Relaxed structures: Si2GeSn

One point defect at a time was put into Si2GeSn: Ge-on-Si antisite (next to 1 Ge and 3 Si); Sn vacancy. The perfect cell has 36 atoms. Its lattice was held, and the atoms relaxed.

Si2GeSn (P3m1), relaxed in PBE (GPAW):
{"group": "P3m1", "cell": {"a": 4.093, "c": 6.82}, "sites": [["Ge", "1b", "1/3", "2/3", 0.9157], ["Si", "1b", "1/3", "2/3", 0.5588], ["Si", "1c", "2/3", "1/3", 0.4555], ["Sn", "1c", "2/3", "1/3", 0.0701]]}

A neutral Ge-on-Si antisite (next to 1 Ge and 3 Si) in Si2GeSn (P3m1), 36-atom cell, relaxed in PBE (GPAW):
{"group": "R3m", "cell": {"a": 12.28, "c": 20.461}, "sites": [["Ge", "3a", 0, 0, 0.0855], ["Ge", "3a", 0, 0, 0.4163], ["Ge", "3a", 0, 0, 0.75], ["Ge", "3a", 0, 0, 0.964], ["Ge", "18c", 0.0004, 0.3334, 0.0828], ["Si", "3a", 0, 0, 0.2974], ["Si", "3a", 0, 0, 0.6309], ["Si", "9b", 0.1066, 0.5533, 0.5955], ["Si", "9b", 0.1108, 0.5554, 0.9299], ["Si", "9b", 0.111, 0.5555, 0.2629], ["Si", "18c", 0.0003, 0.3342, 0.964], ["Sn", "9b", 0.1102, 0.5551, 0.8017], ["Sn", "9b", 0.1103, 0.5551, 0.4673], ["Sn", "9b", 0.111, 0.5555, 0.1344]]}

A neutral Sn vacancy in Si2GeSn (P3m1), 36-atom cell, relaxed in PBE (GPAW):
{"group": "R3m", "cell": {"a": 12.28, "c": 20.461}, "sites": [["Ge", "9b", 0.1602, 0.0801, 0.8629], ["Ge", "9b", 0.2196, 0.4391, 0.1937], ["Ge", "9b", 0.2213, 0.4426, 0.8616], ["Si", "3a", 0, 0, 0.0319], ["Si", "3a", 0, 0, 0.3764], ["Si", "3a", 0, 0, 0.7022], ["Si", "9b", 0.2169, 0.1085, 0.0751], ["Si", "9b", 0.2175, 0.1088, 0.7432], ["Si", "9b", 0.2211, 0.4423, 0.0745], ["Si", "18c", 0.0007, 0.336, 0.3749], ["Sn", "3a", 0, 0, 0.2484], ["Sn", "3a", 0, 0, 0.5746], ["Sn", "18c", 0.017, 0.3442, 0.5786]]}
